Relaxed structures: Zr2Mo3Ir

Shear strain was applied to Zr2Mo3Ir between [11-20] and [1-100]. The strain is the decrease of the right angle between them, in hundredths of a radian. Indices refer to the conventional cell of the ordered crystal (R-3m). On the cubic axes of the simpler crystal in which Mo and Ir aren't told apart, [11-20] is of the type <110> and [1-100] is of the type <211>. Only the atoms relaxed in the strained cells.

Zr2Mo3Ir (R-3m), relaxed in AM05 (VASP):
{"group": "R-3m", "cell": {"a": 5.165, "c": 13.491}, "sites": [["Ir", "3a", 0, 0, 0], ["Mo", "9d", 0, 0.5, 0.5], ["Zr", "6c", 0, 0, 0.3731]]}

Zr2Mo3Ir (R-3m), relaxed in HISS (our DFT code):
{"group": "R-3m", "cell": {"a": 5.183, "c": 13.513}, "sites": [["Ir", "3a", 0, 0, 0], ["Mo", "9d", 0, 0.5, 0.5], ["Zr", "6c", 0, 0, 0.3729]]}

Zr2Mo3Ir (R-3m), relaxed in optB88-vdW (CP2K):
{"group": "R-3m", "cell": {"a": 5.231, "c": 13.719}, "sites": [["Ir", "3a", 0, 0, 0], ["Mo", "9d", 0, 0.5, 0.5], ["Zr", "6c", 0, 0, 0.3731]]}

Zr2Mo3Ir (R-3m), +1.5% shear strain between [11-20] and [1-100], relaxed in r2SCAN (our DFT code):
{"group": "P-1", "cell": {"a": 5.172, "b": 5.206, "c": 5.436, "alpha": 61.66, "beta": 61.72, "gamma": 60.65}, "sites": [["Ir", "1a", 0, 0, 0], ["Mo", "1b", 0, 0, 0.5], ["Mo", "1f", 0.5, 0, 0.5], ["Mo", "1g", 0, 0.5, 0.5], ["Zr", "2i", 0.3732, 0.3724, 0.8803]]}

Zr2Mo3Ir (R-3m), +1.5% shear strain between [11-20] and [1-100], relaxed in PBEsol (our DFT code):
{"group": "P-1", "cell": {"a": 5.137, "b": 5.171, "c": 5.394, "alpha": 61.63, "beta": 61.7, "gamma": 60.65}, "sites": [["Ir", "1a", 0, 0, 0], ["Mo", "1b", 0, 0, 0.5], ["Mo", "1f", 0.5, 0, 0.5], ["Mo", "1g", 0, 0.5, 0.5], ["Zr", "2i", 0.3732, 0.3724, 0.8805]]}

Zr2Mo3Ir (R-3m), +1.5% shear strain between [11-20] and [1-100], relaxed in HISS (our DFT code):
{"group": "P-1", "cell": {"a": 5.149, "b": 5.183, "c": 5.397, "alpha": 61.57, "beta": 61.64, "gamma": 60.65}, "sites": [["Ir", "1a", 0, 0, 0], ["Mo", "1b", 0, 0, 0.5], ["Mo", "1f", 0.5, 0, 0.5], ["Mo", "1g", 0, 0.5, 0.5], ["Zr", "2i", 0.373, 0.372, 0.881]]}

Zr2Mo3Ir (R-3m), +1.5% shear strain between [11-20] and [1-100], relaxed in optB88-vdW (CP2K):
{"group": "P-1", "cell": {"a": 5.197, "b": 5.231, "c": 5.47, "alpha": 61.7, "beta": 61.77, "gamma": 60.65}, "sites": [["Ir", "1a", 0, 0, 0], ["Mo", "1b", 0, 0, 0.5], ["Mo", "1f", 0.5, 0, 0.5], ["Mo", "1g", 0, 0.5, 0.5], ["Zr", "2i", 0.3732, 0.3723, 0.8805]]}

Zr2Mo3Ir (R-3m), +3% shear strain between [11-20] and [1-100], relaxed in r2SCAN (our DFT code):
{"group": "P-1", "cell": {"a": 5.139, "b": 5.207, "c": 5.425, "alpha": 61.86, "beta": 62.0, "gamma": 61.29}, "sites": [["Ir", "1a", 0, 0, 0], ["Mo", "1b", 0, 0, 0.5], ["Mo", "1f", 0.5, 0, 0.5], ["Mo", "1g", 0, 0.5, 0.5], ["Zr", "2i", 0.3734, 0.3716, 0.88]]}

Zr2Mo3Ir (R-3m), +3% shear strain between [11-20] and [1-100], relaxed in PBEsol (our DFT code):
{"group": "P-1", "cell": {"a": 5.104, "b": 5.171, "c": 5.383, "alpha": 61.84, "beta": 61.98, "gamma": 61.29}, "sites": [["Ir", "1a", 0, 0, 0], ["Mo", "1b", 0, 0, 0.5], ["Mo", "1f", 0.5, 0, 0.5], ["Mo", "1g", 0, 0.5, 0.5], ["Zr", "2i", 0.3734, 0.3718, 0.8801]]}

Zr2Mo3Ir (R-3m), +3% shear strain between [11-20] and [1-100], relaxed in HISS (our DFT code):
{"group": "P-1", "cell": {"a": 5.116, "b": 5.184, "c": 5.386, "alpha": 61.78, "beta": 61.92, "gamma": 61.29}, "sites": [["Ir", "1a", 0, 0, 0], ["Mo", "1b", 0, 0, 0.5], ["Mo", "1f", 0.5, 0, 0.5], ["Mo", "1g", 0, 0.5, 0.5], ["Zr", "2i", 0.3733, 0.3712, 0.8804]]}

Zr2Mo3Ir (R-3m), +3% shear strain between [11-20] and [1-100], relaxed in optB88-vdW (CP2K):
{"group": "P-1", "cell": {"a": 5.164, "b": 5.232, "c": 5.459, "alpha": 61.91, "beta": 62.05, "gamma": 61.29}, "sites": [["Ir", "1a", 0, 0, 0], ["Mo", "1b", 0, 0, 0.5], ["Mo", "1f", 0.5, 0, 0.5], ["Mo", "1g", 0, 0.5, 0.5], ["Zr", "2i", 0.3734, 0.3716, 0.8801]]}

Zr2Mo3Ir (R-3m), +4.5% shear strain between [11-20] and [1-100], relaxed in r2SCAN (our DFT code):
{"group": "P-1", "cell": {"a": 5.105, "b": 5.208, "c": 5.414, "alpha": 62.07, "beta": 62.28, "gamma": 61.95}, "sites": [["Ir", "1a", 0, 0, 0], ["Mo", "1b", 0, 0, 0.5], ["Mo", "1f", 0.5, 0, 0.5], ["Mo", "1g", 0, 0.5, 0.5], ["Zr", "2i", 0.3737, 0.371, 0.8794]]}

Zr2Mo3Ir (R-3m), +4.5% shear strain between [11-20] and [1-100], relaxed in PBEsol (our DFT code):
{"group": "P-1", "cell": {"a": 5.07, "b": 5.172, "c": 5.373, "alpha": 62.04, "beta": 62.26, "gamma": 61.95}, "sites": [["Ir", "1a", 0, 0, 0], ["Mo", "1b", 0, 0, 0.5], ["Mo", "1f", 0.5, 0, 0.5], ["Mo", "1g", 0, 0.5, 0.5], ["Zr", "2i", 0.3737, 0.3713, 0.8795]]}

Zr2Mo3Ir (R-3m), +4.5% shear strain between [11-20] and [1-100], relaxed in AM05 (VASP):
{"group": "P-1", "cell": {"a": 5.065, "b": 5.166, "c": 5.364, "alpha": 62.03, "beta": 62.24, "gamma": 61.95}, "sites": [["Ir", "1a", 0, 0, 0], ["Mo", "1b", 0, 0, 0.5], ["Mo", "1f", 0.5, 0, 0.5], ["Mo", "1g", 0, 0.5, 0.5], ["Zr", "2i", 0.3736, 0.3713, 0.8796]]}

Zr2Mo3Ir (R-3m), +4.5% shear strain between [11-20] and [1-100], relaxed in HSE06 (our DFT code):
{"group": "P-1", "cell": {"a": 5.087, "b": 5.189, "c": 5.388, "alpha": 62.03, "beta": 62.24, "gamma": 61.95}, "sites": [["Ir", "1a", 0, 0, 0], ["Mo", "1b", 0, 0, 0.5], ["Mo", "1f", 0.5, 0, 0.5], ["Mo", "1g", 0, 0.5, 0.5], ["Zr", "2i", 0.3737, 0.3706, 0.8795]]}

Zr2Mo3Ir (R-3m), +4.5% shear strain between [11-20] and [1-100], relaxed in HISS (our DFT code):
{"group": "P-1", "cell": {"a": 5.082, "b": 5.184, "c": 5.376, "alpha": 61.99, "beta": 62.2, "gamma": 61.95}, "sites": [["Ir", "1a", 0, 0, 0], ["Mo", "1b", 0, 0, 0.5], ["Mo", "1f", 0.5, 0, 0.5], ["Mo", "1g", 0, 0.5, 0.5], ["Zr", "2i", 0.3737, 0.3705, 0.8796]]}

Zr2Mo3Ir (R-3m), +4.5% shear strain between [11-20] and [1-100], relaxed in optB88-vdW (CP2K):
{"group": "P-1", "cell": {"a": 5.13, "b": 5.233, "c": 5.448, "alpha": 62.11, "beta": 62.33, "gamma": 61.95}, "sites": [["Ir", "1a", 0, 0, 0], ["Mo", "1b", 0, 0, 0.5], ["Mo", "1f", 0.5, 0, 0.5], ["Mo", "1g", 0, 0.5, 0.5], ["Zr", "2i", 0.3737, 0.3711, 0.8795]]}
